Relaxed structures: C20H10N4O2

In C20H10N4O2, every O atom was replaced by S or Se. Each began in the structure of C20H10N4O2, and the atoms and the lattice relaxed within its symmetry.

C20H10N4O2 (P-1), relaxed in rVV10:
{"group": "P-1", "cell": {"a": 3.691, "b": 6.617, "c": 14.762, "alpha": 91.22, "beta": 96.77, "gamma": 94.79}, "sites": [["C", "2i", 0.0046, 0.8016, 0.8057], ["C", "2i", 0.0206, 0.4354, 0.324], ["C", "2i", 0.0465, 0.1552, 0.1001], ["C", "2i", 0.0559, 0.0183, 0.9558], ["C", "2i", 0.0792, 0.3955, 0.2341], ["C", "2i", 0.1166, 0.7184, 0.6231], ["C", "2i", 0.1425, 0.9583, 0.7527], ["C", "2i", 0.1941, 0.9162, 0.6618], ["C", "2i", 0.2372, 0.2216, 0.9581], ["C", "2i", 0.3253, 0.0764, 0.6075], ["H", "2i", 0.0865, 0.5871, 0.3542], ["H", "2i", 0.1659, 0.6884, 0.5531], ["H", "2i", 0.1873, 0.5189, 0.1947], ["H", "2i", 0.2108, 0.1111, 0.7824], ["H", "2i", 0.3487, 0.4367, 0.0703], ["N", "2i", 0.2164, 0.2972, 0.0474], ["N", "2i", 0.4293, 0.2078, 0.5632], ["O", "2i", 0.3872, 0.3226, 0.8999]]}
